Relaxed structures: PdMoTe4

In PdMoTe4, every Mo atom was replaced by W or Re. Each began in the structure of PdMoTe4, and the atoms and the lattice relaxed within its symmetry.

PdMoTe4 (P-3m1), unstable to distortion according to a learned potential, relaxed in rev-vdW-DF2 (Quantum ESPRESSO):
{"group": "P-3m1", "cell": {"a": 3.851, "c": 11.894}, "sites": [["Mo", "1a", 0, 0, 0], ["Pd", "1b", 0, 0, 0.5], ["Te", "2d", "1/3", "2/3", 0.1406], ["Te", "2d", "1/3", "2/3", 0.6269]]}
